Orthorhombic NaLaHf2S6 from first principles

The starting structure is that of BaTiO3 (Amm2), with Ba replaced by equal parts of Na and La and O replaced by S and Ti replaced by Hf in one ordered arrangement.

VASP relaxed the cell in PBE, with PBE PAW potentials (Na_pv, S, La, Hf_pv), a 520 eV cutoff, Gaussian smearing of 0.1 eV. That geometry also served for the hybrid PBE0@PBE (GPAW). A copy was also relaxed with the machine-learned potential MACE-MPA-0.

Computing times, on virtual CPUs of a shared server
Method | k-points | One run
PBE (VASP) | 3×5×5 | not given
r2SCAN (VASP) | 3×5×5 | not given
PBE0@PBE (GPAW) | 2×3×3 | 5 min on 2 CPUs
MACE-MPA-0 | n/a | under 1 s on 1 CPU
One run is the wall time to compute the 10-atom cell from scratch, at fixed geometry with those k-points, plus any analysis of its bands, orbitals and charges, which differs between methods.

A machine-learned potential finds that this structure, once disturbed, distorts and gains at least 143 meV per atom. The PBE0@PBE k-mesh misses a band edge, which was reached by a step of 0.31 eV along the PBE bands. The formation energy's elemental references include the S8 molecule.

The crystal is orthorhombic (Amm2). Its primitive cell in POSCAR format:
NaLaHf2S6
1.0
9.9327 0 0
0 3.4517 3.6054
0 -3.4517 3.6054
Na S La Hf
1 6 1 2
Direct
0 0.0876 0.0876
0.2746 0.9801 0.4602
0.2746 0.4602 0.9801
0 0.4849 0.4849
0.7254 0.9801 0.4602
0.7254 0.4602 0.9801
0.5 0.4657 0.4657
0.5 0.0647 0.0647
0.2478 0.4881 0.4881
0.7522 0.4881 0.4881

At 0 K, MACE-MPA-0 finds it unstable, with imaginary vibration at the zone centre (down to 60i cm⁻¹).

Property | Method and value
Band gap (eV) | PBE gives 0.89, PBE0@PBE gives 2.48
Formation energy (eV/atom) | PBE gives −1.544, MACE-MPA-0 gives −1.539
Volume per atom (Å³) | PBE gives 24.72, MACE-MPA-0 gives 24.54
Harmonic-mean electron mass (m_e) | PBE gives 0.392

In PBE the gap is indirect; the valence edge is mainly S p; the conduction edge is mainly Hf d. Local-orbital PBE in the program CP2K has no result, as its relaxation didn't settle in 14 steps.